Crystal record: KNaBi2Hf4O12 (Pmm2)

This crystal was modelled from KLaHf2O6 (Cm; itself made from BaTiO3 by substitution) by replacing La by Bi, then replacing 50% of the K by Na in an ordered pattern.

How was it computed?
We optimised the atoms and lattice with plane-wave PBEsol in VASP, keeping the symmetry. We then ran the hybrid HSE06@PBE (GPAW) on the result.

Computing times, on virtual CPUs of a shared server
Method | k-points | One run
PBEsol (VASP) | 4×4×3 | not given
HSE06@PBE (GPAW) | 2×2×2 | 3.9 min on 6 CPUs
One run is the wall time to compute the 20-atom cell from scratch, at fixed geometry with those k-points, plus any analysis of its bands, orbitals and charges, which differs between methods.

A machine-learned potential finds that this structure, once disturbed, distorts and gains at least 19 meV per atom. Spin-orbit coupling is left out of the properties listed below, though the crystal holds Bi.

What does the calculation predict?
Method | Band gap (eV) | Formation energy (eV/atom) | Volume per atom (Å³) | Harmonic-mean electron mass (m_e)
PBEsol | 3.40 | −2.773 | 13.85 | 0.516
HSE06@PBE | 5.01 | n/a | n/a | n/a

In PBEsol the gap is indirect; the valence edge is mainly O p.

What is known of its stability?
At 0 K, the machine-learned potential SevenNet-l3i5 finds it unstable, with imaginary vibration at the zone centre (down to 119i cm⁻¹).

Where are the atoms?
The crystal is orthorhombic (Pmm2). Its primitive cell in POSCAR format:
KNaBi2Hf4O12
1.0
-4.0025 -4.1005 0
-4.2149 4.1143 0
0 0 -8.2072
O Na K Bi Hf
12 1 1 2 4
Direct
0.7345 0.72 0.7277
0.2334 0.2191 0.7322
0.2655 0.72 0.7277
0.7666 0.2191 0.7322
0 0.4549 0.5029
0.5 0.9598 0.5029
0.7345 0.72 0.2781
0.2334 0.2191 0.2735
0.2655 0.72 0.2781
0.7666 0.2191 0.2735
0 0.4806 0.0029
0.5 0.9906 0.0029
0 0.0627 0.0029
0.5 0.5042 0.0029
0 0.0866 0.5029
0.5 0.589 0.5029
0 0.5009 0.7583
0.5 0.999 0.7591
0 0.5009 0.2475
0.5 0.999 0.2467